Relaxed structures: FeCo2

Films of FeCo2 with (11-20) faces were cut to different thicknesses. Each has the bulk's composition, and bare surfaces. The in-plane lattice was held at the bulk's, and all atoms relaxed.

FeCo2 (P-6m2), spin-polarized, relaxed in PBEsol:
{"group": "P-6m2", "cell": {"a": 2.442, "c": 12.02}, "sites": [["Co", "1c", "1/3", "2/3", 0], ["Co", "1f", "2/3", "1/3", 0.5], ["Co", "2h", "1/3", "2/3", 0.3349], ["Fe", "2i", "2/3", "1/3", 0.1663]]}

The (11-20) surface of FeCo2 (P-6m2), 3.7 Å film, spin-polarized, relaxed in PBEsol:
18
Lattice="12.0187 0 0 0 4.2303 0 0 0 15.4419" pbc="T T F"
Fe 2.015 3.458 6.501
Fe 10.004 3.458 6.501
Co 0 0.687 6.564
Co 4.027 0.733 6.567
Co 7.992 0.733 6.567
Co 6.009 3.62 6.551
Fe 2.011 1.278 7.721
Fe 10.008 1.278 7.721
Co 6.009 1.479 7.721
Co 0 2.855 7.721
Co 4.04 2.902 7.721
Co 7.978 2.902 7.721
Co 0 0.687 8.878
Co 4.027 0.733 8.875
Co 7.992 0.733 8.875
Fe 2.015 3.458 8.941
Fe 10.004 3.458 8.941
Co 6.009 3.62 8.891

The (11-20) surface of FeCo2 (P-6m2), 4.9 Å film, spin-polarized, relaxed in PBEsol:
24
Lattice="12.0187 0 0 0 4.2303 0 0 0 16.6629" pbc="T T F"
Co 0 0.712 6.538
Fe 2.015 3.456 6.466
Fe 10.003 3.456 6.466
Co 4.011 0.732 6.581
Co 8.008 0.732 6.581
Co 6.009 3.61 6.584
Co 0 2.875 7.629
Fe 1.991 1.29 7.675
Fe 10.028 1.29 7.675
Co 6.009 1.462 7.68
Co 4.024 2.882 7.657
Co 7.995 2.882 7.657
Co 0 0.759 9.034
Co 4.024 0.767 9.006
Co 7.995 0.767 9.006
Fe 1.991 3.406 8.988
Fe 10.028 3.406 8.988
Co 6.009 3.577 8.982
Co 6.009 1.495 10.079
Co 0 2.827 10.125
Co 4.011 2.848 10.082
Co 8.008 2.848 10.082
Fe 2.015 1.341 10.197
Fe 10.003 1.341 10.197

The (11-20) surface of FeCo2 (P-6m2), 6.1 Å film, spin-polarized, relaxed in PBEsol:
30
Lattice="12.0187 0 0 0 4.2303 0 0 0 17.8839" pbc="T T F"
Fe 2.028 3.464 6.439
Fe 9.991 3.464 6.439
Co 0 0.722 6.512
Co 4.023 0.728 6.544
Co 7.996 0.728 6.544
Co 6.009 3.586 6.549
Fe 2.006 1.285 7.642
Fe 10.012 1.285 7.642
Co 0 2.9 7.61
Co 6.009 1.445 7.681
Co 4.037 2.878 7.657
Co 7.982 2.878 7.657
Co 0 0.783 8.942
Co 4.043 0.753 8.942
Co 7.976 0.753 8.942
Fe 1.992 3.433 8.942
Fe 10.026 3.433 8.942
Co 6.009 3.57 8.942
Fe 2.006 1.285 10.242
Fe 10.012 1.285 10.242
Co 6.009 1.445 10.203
Co 4.037 2.878 10.227
Co 7.982 2.878 10.227
Co 0 2.9 10.274
Co 4.023 0.728 11.34
Co 7.996 0.728 11.34
Co 6.009 3.586 11.335
Co 0 0.722 11.372
Fe 2.028 3.464 11.445
Fe 9.991 3.464 11.445
